CaAu2Sn2 (C2/m)

This crystal was modelled from CaCu2Sn2 (C2/m) by replacing Cu by Au.

The geometry is from r2SCAN (our DFT code, 500 eV cutoff) under symmetry constraints. Single-point runs followed with RPA@r2SCAN (VASP). Values from PBEsol (our DFT code) and the machine-learned potential PET-MAD-S 1.6 follow a separate relaxation.

Computing times, on virtual CPUs of a shared AMD EPYC server
Method | k-points | One run
r2SCAN (our DFT code) | 10×10×8 | 2.4 min on 1 CPU
r2SCAN (GPAW) | 10×10×8 | not given
PBEsol (our DFT code) | 10×10×8 | 93 s on 1 CPU
r2SCAN+D3(BJ) (our DFT code) | 10×10×8 | 66 s on 1 CPU
HSE06 (our DFT code) | 10×10×8 | 1.8 min on 12 CPUs
HSE12s (our DFT code) | 10×10×8 | 2.6 min on 12 CPUs
RPA@r2SCAN (VASP) | n/a | not given
PET-MAD-S 1.6 | n/a | under 1 s on 1 CPU
One run is the wall time to compute the 5-atom cell from scratch, at fixed geometry with those k-points, plus any analysis of its bands, orbitals and charges, which differs between methods. The RPA's time for a cell covers about twenty starts of its program, on the primitive cell and several k-meshes, which count as one run.

The RPA's numerical error is about 5 meV per atom in a crystal with a clear gap and 15 in one without, or at times three times that, so it doesn't resolve smaller differences. The density of states is a broadened average over interpolated bands, and can be 20% or more from the value at the Fermi level itself.

The crystal is monoclinic (C2/m). Its primitive cell in POSCAR format:
CaAu2Sn2
1.0
5.5245 -2.2699 -0.2337
5.5245 2.2699 -0.2337
-1.6268 0 4.94
Ca Au Sn
1 2 2
Direct
0 0 0
0.2637 0.2637 0.8457
0.7363 0.7363 0.1543
0.3614 0.3614 0.4322
0.6386 0.6386 0.5678

Formation energy (eV/atom): r2SCAN gives −0.503, PBEsol gives −0.519, RPA@r2SCAN gives −0.449, PET-MAD-S 1.6 gives −0.482
Volume per atom (Å³): r2SCAN gives 24.43, PBEsol gives 23.95, PET-MAD-S 1.6 gives 24.50
Bulk modulus (GPa): PBEsol gives 72, PET-MAD-S 1.6 gives 69
Density of states within 0.4 eV of E_F (states/eV per atom): r2SCAN gives 0.35, PBEsol gives 0.36
Shear modulus (GPa): PBEsol gives 19, PET-MAD-S 1.6 gives 17
Debye temperature from elasticity (K): PBEsol gives 167, PET-MAD-S 1.6 gives 156

It has no band gap in r2SCAN. It has none in HSE06 or HSE12s either.

At 0 K, PBEsol finds no imaginary vibration at the zone centre.